Magnetic moments of Ag4FeO3 (Cc)

The starting structure is that of Na4FeO3 (Cc), with Na replaced by Ag.

VASP relaxed the atoms and the lattice in PBE+U, with PBE PAW potentials (O, Fe_pv, Ag), a 520 eV cutoff, Gaussian smearing of 0.05 eV, U = 5.3 eV on Fe d and 5×5×3 k-points along the computed cell's own vectors. r2SCAN was run once at that geometry, with no U, from the same starting spins. The spins are collinear and spin–orbit coupling is left out, so no moment has an orbital part. An atom's moment is the part within a sphere round it, so the atoms' moments needn't add up to the cell's. In a test, such moments on V to Ni lay typically 0.2 to 0.4 μB from measured ordered moments. In a test, a search of spin orders like the one below ended with antiparallel spins for three in four known antiferromagnets, and with parallel ones for seven in eight ferromagnets.

Computing times, on virtual CPUs of a shared Intel Xeon server
Method | k-points | Work | Runs | Total CPU time
PBE+U (VASP) | 5×5×3 | 1 cell of 16 atoms, relaxed | 26 | 7.3 h
r2SCAN (VASP) | 5×5×3 | 1 cell of 16 atoms, fixed geometry | 1 | 53 min
A total includes any relaxation, mostly from another method's geometry, and further runs for band edges, spin states, other properties or references, whose cells and meshes can differ.

The PBE+U formation energy is against the pure elements, each relaxed by the same method but with no U on Fe. It includes the fitted corrections of Wang et al. (2021) that the Materials Project uses: −0.687 eV for each O and −2.256 eV for each Fe. In a test on known compounds, such values lay typically 0.05 eV per atom from measured enthalpies, and over 0.18 in one case of ten. It doesn't show whether the crystal is stable against other compounds.

Net spin moment of the 16-atom cell: PBE+U gives 0.00 μB, r2SCAN gives 0.00 μB
Formation energy: PBE+U gives −0.489 eV/atom
Volume: PBE+U gives 15.16 Å³ per atom

In PBE+U the state given has antiparallel spins that cancel, and a gap at the computed k-points. Its spins started with sizes of 5 μB on Fe. The crystal was first relaxed from a start with parallel spins, and one other pattern of signs was then tried at that geometry. That lay 2 meV per atom of Fe below the first state, so it was relaxed in its turn and is the one given. The first had parallel spins, with a net moment of 8.03 μB for this cell. So small a difference leaves the true order open. The relaxation kept the symmetry of the atoms and their starting spins. Any distortions of under 0.02 Å were then averaged out.

The crystal is monoclinic (Cc). Its 16-atom cell in fractional coordinates:
a, b, c = 6.261, 6.261, 8.745 Å; α, β, γ = 110.59°, 110.59°, 50.14°
O 0.9572 0.933 0.7787
O 0.3144 0.301 0.5918
O 0.301 0.3144 0.0918
O 0.933 0.9572 0.2787
O 0.605 0.6631 0.3091
O 0.6631 0.605 0.8091
Fe 0.6435 0.2944 0.7245
Fe 0.2944 0.6435 0.2245
Ag 0.3489 0.8519 0.998
Ag 0.7663 0.0794 0.0207
Ag 0.8519 0.3489 0.498
Ag 0.1332 0.499 0.8558
Ag 0.499 0.1332 0.3558
Ag 0.928 0.4628 0.1729
Ag 0.0794 0.7663 0.5207
Ag 0.4628 0.928 0.6729

Spin moments in μB, in the same order of atoms:
PBE+U: 0.09 0.08 −0.08 −0.09 −0.08 0.08 3.81 −3.81 0.01 0.00 −0.01 0.00 0.00 −0.01 0.00 0.01
r2SCAN: 0.18 0.15 −0.15 −0.18 −0.16 0.16 3.66 −3.66 0.02 0.00 −0.02 0.01 −0.01 −0.01 0.00 0.01